Computed properties of LiAlC (F-43m)

The starting structure is a calculated one from the Alexandria database (agm003090259).

r2SCAN: meta-GGA DFT (VASP), gave the structure
HSE06: hybrid DFT (VASP), at the r2SCAN geometry

Computing times, on virtual CPUs of a shared Intel Xeon server
Method | k-points | One run
r2SCAN (VASP) | 10×10×10 | not given
TM (VASP) | 10×10×10 | not given
MS2 (GPAW) | 10×10×10 | 43 s on 2 CPUs
HSE06 (VASP) | 6×6×6 | not given
LC-ωPBE (VASP) | 6×6×6 | not given
RPA@r2SCAN (VASP) | n/a | not given
HSE06+BSE (VASP) | 15×15×15 | not given
One run is the wall time to compute the 3-atom cell from scratch, at fixed geometry with those k-points, plus any analysis of its bands, orbitals and charges, which differs between methods. The time of a method with +BSE in its name includes its semilocal bands and screening, but not the run whose gap it borrows. The RPA's time for a cell covers about twenty starts of its program, on the primitive cell and several k-meshes, which count as one run.

The formation energy's elemental references include diamond-cubic C. A mobility here is the drift mobility that phonons alone allow, with no impurities, defects or alloy disorder; a Hall mobility can be 0.6 to 2 times that. It is from the Boltzmann equation at the r2SCAN geometry, with bands fitted to a separate HSE06 run and spin–orbit coupling added. The phonons and couplings are PBEsol's, as the program for them takes no meta-GGA. The phonons are adjusted to match the speeds of sound and zone-centre vibrations of r2SCAN (VASP), and PBEsol's permittivity is lowered by a rule tuned to measured ones. In tests with r2SCAN the mobility was 0.7 to 1.2 times the highest measured one for the purest crystals (Si, Ge, GaAs and InP). Across 33 crystals this ratio was typically 1.3, as it was with PBEsol, and between 0.8 and 5 in four cases out of five. A change of under about 10% can be numerical.

The crystal is cubic (F-43m). Its primitive cell in POSCAR format:
LiAlC
1.0
0 2.4484 2.4484
2.4484 0 2.4484
2.4484 2.4484 0
Li C Al
1 1 1
Direct
0 0 0
0.75 0.75 0.75
0.5 0.5 0.5

Method | Band gap (eV) | Formation energy (eV/atom) | Volume per atom (Å³) | Electron mobility at 300 K (mean over directions), in cm²/(V s)
r2SCAN | 1.17 | −0.264 | 9.79 | 983
HSE06 | 1.56 | n/a | n/a | n/a

In r2SCAN the gap is indirect; the valence edge is mainly C p; the conduction edge is mainly C s and Al p. LC-ωPBE typically makes a semiconductor's gap 4.5 eV too wide. The hybrid LC-ωPBE in the program VASP disagrees on the band gap, giving 6.06 eV. PBEsol+D3(BJ) in the program GPAW disagrees on the band gap, giving 0.71 eV. Excitons were added by the Bethe-Salpeter equation (HSE06+BSE, in VASP), on r2SCAN bands moved rigidly to the gap of HSE06. The equation's k-mesh and limited bands can put its refractive index 5% off, or 10% near the absorption edge. HSE06's gap is often 1 to 3 eV too narrow in a wide-gap crystal, and about 1 eV in a thin film, which puts the excitons too low by as much, and an index up to 15% too high. In HSE06+BSE, the mean refractive index at 589 nm is 2.85.

At 0 K, r2SCAN finds no imaginary vibration at the zone centre. The RPA's numerical error is about 5 meV per atom in a crystal with a clear gap and 15 in one without, or at times three times that, so it doesn't resolve smaller differences. In RPA@r2SCAN (VASP), at the r2SCAN geometry, this crystal's formation energy from the elements is −0.273 eV/atom.